Hexagonal Ti3Ni2Zn3 from first principles

This crystal was modelled from Ti3Ni2Au3 (P-62m) by replacing Au by Zn.

Structure relaxed by r2SCAN in our DFT code. Relaxed separately: the hybrid HSE06 (our DFT code), PBEsol (our DFT code) and the machine-learned potential MACE-MPA-0.

Computing times, on virtual CPUs of a shared AMD EPYC server
Method | k-points | One run
r2SCAN (our DFT code) | 7×7×13 | 81 s on 1 CPU
r2SCAN (GPAW) | 7×7×13 | not given
PBEsol (our DFT code) | 7×7×13 | 54 s on 1 CPU
r2SCAN+rVV10 (our DFT code) | 7×7×13 | 47 s on 1 CPU
HSE06 (our DFT code) | 6×6×11 | 62 s on 8 CPUs
MACE-MPA-0 | n/a | under 1 s on 1 CPU
PBEsol+DMFT (w2dynamics) | 14×8×8 | not given
One run is the wall time to compute the 8-atom cell from scratch, at fixed geometry with those k-points, plus any analysis of its bands, orbitals and charges, which differs between methods. DMFT's k-points and times are for primitive cells, which can have fewer atoms, and one run covers its bands and all the iterations of its loop.

The properties listed below are for a state with no moment on Ni. HSE06 tends to make a metal's bands too wide and its moments too large, so a GGA is often nearer to measurement. The density of states is a broadened average over interpolated bands, and can be 20% or more from the value at the Fermi level itself.

The crystal is hexagonal (P-62m). Its primitive cell in extended XYZ format, in Å:
8
Lattice="6.5877 0 0 -3.2939 5.7051 0 0 0 3.034" pbc="T T T"
Ti 2.776 0 0
Ti 1.906 3.301 0
Ti -1.388 2.404 0
Ni 0 3.803 1.517
Ni 3.294 1.902 1.517
Zn 5.077 0 1.517
Zn 0.756 1.309 1.517
Zn -2.538 4.397 1.517

At 0 K, PBEsol finds an imaginary vibration in a supercell of 128 atoms, which may only come from too few k-points.

Property | r2SCAN | HSE06 | PBEsol | MACE-MPA-0
Formation energy (eV/atom) | −0.313 | −0.261 | −0.316 | −0.311
Volume per atom (Å³) | 14.25 | 14.38 | 14.00 | 14.61
Bulk modulus (GPa) | n/a | n/a | 139 | 115
Density of states at E_F (states/eV per atom) | 0.74 | 0.57 | 0.83 | n/a
Shear modulus (GPa) | n/a | n/a | 57 | 45
Debye temperature from elasticity (K) | n/a | n/a | 400 | 360
Highest phonon at Γ (cm⁻¹) | n/a | n/a | 261 | 229

It has no band gap in r2SCAN. It has none in HSE06 either. Dynamical mean-field theory (PBEsol+DMFT in w2dynamics; U = 8.5 eV and J = 0.93 eV on Ni d; U = 3.7 eV and J = 0.57 eV on Ti d) describes the paramagnet at 600 K. Such results depend on U and J. The paramagnet is a Fermi liquid. It has a mass enhancement of 1.2 and no large unscreened d moment.